Relaxed structures: Ca4Mg3

In Ca4Mg3, a fraction x of the Mg atoms was replaced by Zn. Every composition used one cell of 14 atoms with 6 of these sites, and the atoms and the lattice relaxed.

Ca4Mg3 (I4/mmm), relaxed in r2SCAN (VASP):
{"group": "I4/mmm", "cell": {"a": 3.852, "c": 31.498}, "sites": [["Ca", "4e", 0, 0, 0.1579], ["Ca", "4e", 0, 0, 0.4339], ["Mg", "2a", 0, 0, 0], ["Mg", "4e", 0, 0, 0.2742]]}

Ca4Mg3 (I4/mmm), relaxed in PBEsol (VASP):
{"group": "I4/mmm", "cell": {"a": 3.824, "c": 30.774}, "sites": [["Ca", "4e", 0, 0, 0.157], ["Ca", "4e", 0, 0, 0.4336], ["Mg", "2a", 0, 0, 0], ["Mg", "4e", 0, 0, 0.2753]]}

Ca8Mg5Zn (Cmmm), relaxed in PBEsol (VASP):
{"group": "Cmmm", "cell": {"a": 5.348, "b": 30.403, "c": 5.348}, "sites": [["Ca", "4i", 0, 0.1548, 0], ["Ca", "4i", 0, 0.4389, 0], ["Ca", "4j", 0, 0.0611, 0.5], ["Ca", "4j", 0, 0.3461, 0.5], ["Mg", "2c", 0, 0.5, 0.5], ["Mg", "4i", 0, 0.276, 0], ["Mg", "4j", 0, 0.2242, 0.5], ["Zn", "2a", 0, 0, 0]]}

Ca8Mg3Zn3 (Amm2), relaxed in PBEsol (VASP):
{"group": "Amm2", "cell": {"a": 5.206, "b": 5.207, "c": 30.034}, "sites": [["Ca", "2a", 0, 0, 0.1569], ["Ca", "2a", 0, 0, 0.4428], ["Ca", "2a", 0, 0, 0.5584], ["Ca", "2a", 0, 0, 0.8445], ["Ca", "2b", 0.5, 0, 0.0592], ["Ca", "2b", 0.5, 0, 0.3465], ["Ca", "2b", 0.5, 0, 0.657], ["Ca", "2b", 0.5, 0, 0.9431], ["Mg", "2a", 0, 0, 0.2724], ["Mg", "2b", 0.5, 0, 0.2242], ["Mg", "2b", 0.5, 0, 0.7724], ["Zn", "2a", 0, 0, 0.001], ["Zn", "2a", 0, 0, 0.721], ["Zn", "2b", 0.5, 0, 0.5006]]}

Ca8MgZn5 (Amm2), relaxed in PBEsol (VASP):
{"group": "Amm2", "cell": {"a": 5.12, "b": 5.119, "c": 29.205}, "sites": [["Ca", "2a", 0, 0, 0.1682], ["Ca", "2a", 0, 0, 0.4401], ["Ca", "2a", 0, 0, 0.5607], ["Ca", "2a", 0, 0, 0.8381], ["Ca", "2b", 0.5, 0, 0.0605], ["Ca", "2b", 0.5, 0, 0.3381], ["Ca", "2b", 0.5, 0, 0.6596], ["Ca", "2b", 0.5, 0, 0.9396], ["Mg", "2b", 0.5, 0, 0.7678], ["Zn", "2a", 0, 0, 0.2743], ["Zn", "2a", 0, 0, 0.7264], ["Zn", "2a", 0, 0, 0.9997], ["Zn", "2b", 0.5, 0, 0.2263], ["Zn", "2b", 0.5, 0, 0.5007]]}

Ca4Zn3 (Fmmm), relaxed in r2SCAN (VASP):
{"group": "Fmmm", "cell": {"a": 5.129, "b": 5.13, "c": 29.422}, "sites": [["Ca", "8i", 0, 0, 0.1667], ["Ca", "8i", 0, 0, 0.4389], ["Zn", "4a", 0, 0, 0], ["Zn", "8i", 0, 0, 0.2716]]}

Ca4Zn3 (Fmmm), relaxed in PBEsol (VASP):
{"group": "Fmmm", "cell": {"a": 5.076, "b": 5.077, "c": 28.841}, "sites": [["Ca", "8i", 0, 0, 0.166], ["Ca", "8i", 0, 0, 0.4384], ["Zn", "4a", 0, 0, 0], ["Zn", "8i", 0, 0, 0.2719]]}
